Relaxed structures: Si

Films of Si with (10-11) faces were cut to different thicknesses. Hydrogen caps every broken bond. The in-plane lattice was held at the bulk's, and all atoms relaxed.

Si (R-3), relaxed in PBE (GPAW):
{"group": "R-3", "cell": {"a": 9.454, "c": 5.669}, "sites": [["Si", "6c", 0, 0, 0.2861], ["Si", "18f", 0.0352, 0.2667, 0.2468]]}

The (10-11) surface of Si (R-3), 5.8 Å film, hydrogen-capped, relaxed in PBE (GPAW):
16
Lattice="5.776 0 0 -1.9607 5.433 0 0 0 20.7199" pbc="T T F"
H 2.051 5.332 6.588
H -0.206 4.291 7.334
H 1.618 1.272 7.523
Si 2.609 5.314 7.981
Si -0.846 5.414 8.104
Si 4.103 1.762 9.364
Si 2.382 3.411 9.373
Si 0.257 2.841 10.28
Si -0.469 5.082 10.44
Si 3.182 4.512 11.347
Si 3.421 0.728 11.356
Si 0.634 2.509 12.616
Si 2.955 2.609 12.739
H 0.131 1.218 13.197
H -0.006 3.632 13.386
H 3.513 2.591 14.132

The (10-11) surface of Si (R-3), 10.5 Å film, hydrogen-capped, relaxed in PBE (GPAW):
24
Lattice="5.776 0 0 -1.9607 5.433 0 0 0 25.3808" pbc="T T F"
H 2.046 5.324 6.588
H -0.203 4.287 7.335
H 1.621 1.27 7.51
Si 2.61 5.308 7.979
Si -0.845 5.415 8.097
Si 4.099 1.753 9.367
Si 2.386 3.408 9.378
Si 0.246 2.854 10.262
Si -0.474 5.095 10.438
Si 3.415 0.737 11.376
Si 3.18 4.522 11.361
Si 0.626 2.509 12.598
Si 2.978 2.622 12.783
Si 0.423 0.609 14.02
Si 0.189 4.394 14.005
Si 4.077 0.036 14.943
Si 3.357 2.278 15.119
Si 1.217 1.723 16.003
Si -0.496 3.378 16.013
Si 2.488 5.149 17.283
Si -0.968 5.256 17.402
H 1.982 3.861 17.871
H 3.807 0.844 18.046
H -0.403 5.24 18.793

The (10-11) surface of Si (R-3), 15.1 Å film, hydrogen-capped, relaxed in PBE (GPAW):
32
Lattice="5.776 0 0 -1.9607 5.433 0 0 0 30.0416" pbc="T T F"
H 2.047 5.323 6.585
H -0.202 4.29 7.329
H 1.619 1.272 7.509
Si 2.611 5.307 7.976
Si -0.844 5.415 8.095
Si 4.099 1.752 9.364
Si 2.387 3.407 9.376
Si 0.247 2.85 10.259
Si -0.472 5.092 10.435
Si 3.415 0.735 11.373
Si 3.182 4.523 11.358
Si 0.629 2.506 12.596
Si 2.98 2.623 12.779
Si 0.426 0.607 14.024
Si 0.182 4.387 14.008
Si 4.065 0.048 14.922
Si 3.354 2.291 15.119
Si 1.217 1.732 16.017
Si -0.5 3.385 16.034
Si 2.478 5.149 17.263
Si -0.947 5.266 17.445
Si 4.004 1.604 18.668
Si 2.275 3.249 18.684
Si 0.154 2.68 19.606
Si -0.565 4.922 19.782
Si 3.32 0.587 20.677
Si 3.071 4.365 20.666
Si 0.526 2.357 21.947
Si 2.847 2.465 22.065
H 0.024 1.067 22.532
H -0.116 3.482 22.712
H 3.411 2.449 23.457

The (10-11) surface of Si (R-3), 19.8 Å film, hydrogen-capped, relaxed in PBE (GPAW):
40
Lattice="5.776 0 0 -1.9607 5.433 0 0 0 34.7024" pbc="T T F"
H 2.056 5.328 6.581
H -0.192 4.3 7.326
H 1.625 1.282 7.509
Si 2.619 5.312 7.973
Si -0.837 5.423 8.093
Si 4.105 1.757 9.361
Si 2.394 3.412 9.373
Si 0.254 2.855 10.256
Si -0.465 5.097 10.433
Si 3.422 0.74 11.37
Si 3.189 4.527 11.356
Si 0.635 2.51 12.594
Si 2.986 2.627 12.777
Si 0.43 0.61 14.021
Si 0.185 4.39 14.006
Si 4.069 0.049 14.92
Si 3.359 2.291 15.118
Si 1.221 1.736 16.014
Si -0.496 3.388 16.033
Si 2.481 5.143 17.26
Si -0.945 5.27 17.442
Si 3.994 1.592 18.67
Si 2.276 3.245 18.688
Si 0.138 2.689 19.585
Si -0.572 4.931 19.783
Si 3.312 0.59 20.697
Si 3.068 4.37 20.682
Si 0.511 2.353 21.926
Si 2.862 2.471 22.109
Si 0.308 0.453 23.347
Si 0.076 4.24 23.332
Si 2.002 5.316 24.27
Si 3.243 2.125 24.446
Si 1.103 1.568 25.33
Si -0.608 3.223 25.341
Si 2.373 4.99 26.61
Si -1.082 5.101 26.729
H 1.873 3.699 27.193
H 3.689 0.68 27.377
H -0.519 5.085 28.121
